Computed properties of Ba2Te3S (P1)

This crystal was modelled from Ba2Se3S (P1) by replacing Se by Te.

Method
r2SCAN: meta-GGA DFT (our DFT code), gave the structure
PBEsol: plane-wave DFT (our DFT code), relaxed for itself
mBEEF: meta-GGA DFT (VASP), relaxed for itself

Computing times, on virtual CPUs of a shared AMD EPYC server
Method | k-points | One run
r2SCAN (our DFT code) | 6×5×3 | 98 s on 1 CPU
r2SCAN (GPAW) | 6×5×3 | not given
PBEsol (our DFT code) | 6×5×3 | 78 s on 1 CPU
mBEEF (VASP) | 6×5×3 | not given
SCAN (GPAW) | 6×5×3 | not given
HSE06 (VASP) | 3×3×2 | not given
HISS (our DFT code) | 3×3×2 | 58 s on 1 CPU
One run is the wall time to compute the 6-atom cell from scratch, at fixed geometry with those k-points, plus any analysis of its bands, orbitals and charges, which differs between methods.

Spin-orbit coupling is left out of the properties listed below, though the crystal holds Te. The formation energy's elemental references include the S8 molecule. mBEEF is a meta-GGA that was fitted to molecules, solids and adsorption together. mBEEF typically makes a semiconductor's gap 0.5 eV too narrow. A review of the runs doubts the band gap from r2SCAN (our DFT code), PBEsol (our DFT code), mBEEF (VASP), SCAN (GPAW), HSE06 (VASP) and HISS (our DFT code), as the k-mesh, or the interpolation on it, may be too coarse.

Structure
The crystal is triclinic (P1). Its primitive cell in JSON:
{"lattice_angstrom": [[5.1992, 0.0177, 0.0068], [2.5626, 5.2396, 0.1175], [2.5225, -0.2686, 8.5649]], "species": ["S", "Te", "Te", "Te", "Ba", "Ba"], "fractional": [[0.3823, 0.9616, 0.2641], [0.6526, 0.9869, 0.7119], [0.5943, 0.5018, 0.7802], [0.8359, 0.5558, 0.221], [0.9979, 0.0178, 0.0073], [0.2527, 0.4768, 0.4863]]}

Ba has 2 S at 3.35 to 3.50 and 6 Te at 3.39 to 3.65 Å.

Properties
Property | r2SCAN | PBEsol | mBEEF
Band gap (eV) | 0.06 | 0.00 | 0.00
Formation energy (eV/atom) | −1.446 | −1.226 | −1.460
Volume per atom (Å³) | 38.84 | 36.58 | 39.82
Bulk modulus (GPa) | n/a | 30 | n/a
Shear modulus (GPa) | n/a | 9 | n/a
Debye temperature from elasticity (K) | n/a | 135 | n/a

The machine-learned potential MACE-MPA-0 has no result, as it relaxes the crystal to another structure.

Stability
At 0 K, PBEsol finds no imaginary vibration at the zone centre.